Computed properties of La4PtAu3Ge8 (Cm)

La4PtAu3Ge8 was built from LaPtSn2 (P21/m) by replacing Sn by Ge, then replacing 75% of the Pt by Au in an ordered pattern.

The geometry is from r2SCAN (VASP, 500 eV cutoff) under symmetry constraints. Values from PBEsol (VASP) follow a separate relaxation.

Computing times, on virtual CPUs of a shared Intel Xeon server
Method | k-points | One run
r2SCAN (VASP) | 5×5×4 | 4.5 min on 16 CPUs
PBEsol (VASP) | 5×5×4 | 4 min on 12 CPUs
One run is the wall time to compute the 16-atom cell from scratch, at fixed geometry with those k-points, plus any analysis of its bands, orbitals and charges, which differs between methods.

In a related crystal, the density of states within 0.4 eV of E_F still moved on a denser k-mesh. The density of states is a broadened average over interpolated bands, and can be 20% or more from the value at the Fermi level itself. The k-mesh alone changes the proportions of a cell here by 1.0%, so axial ratios and single lattice constants are uncertain by about that much.

Method | Formation energy (eV/atom) | Volume per atom (Å³) | Density of states within 0.4 eV of E_F (states/eV per atom)
r2SCAN | −0.794 | 21.91 | 0.32
PBEsol | −0.776 | 21.33 | 0.34

It has no band gap in r2SCAN.

At 0 K, the machine-learned potential PET-MAD-S 1.6 finds no imaginary vibration in a supercell of 64 atoms. Its r2SCAN energy of mixing from LaPtGe2 and LaAuGe2 in the Cmcm structure is −3 meV/atom.

The crystal is monoclinic (Cm). Its primitive cell in extended XYZ format, in Å:
16
Lattice="-0.0077 -4.4612 -4.4765 -0.0077 4.4612 -4.4765 8.7823 0 2.2535" pbc="T T T"
Ge 8.221 1.091 -4.265
Ge 8.228 1.14 0.211
Ge 0.641 -1.115 -6.904
Ge 0.554 -1.115 -2.43
Ge 4.357 1.159 -2.238
Ge 4.349 1.072 -6.714
Ge 4.351 3.346 -4.409
Ge 4.337 -1.115 -4.51
La 1.822 1.108 -4.477
La 1.822 -3.338 -4.477
La 6.922 3.346 -2.226
La 6.884 -1.115 -2.226
Au 5.719 1.11 -4.495
Au 5.727 1.12 -0.018
Au 3.076 -1.115 -2.199
Pt 3.118 -1.115 -6.695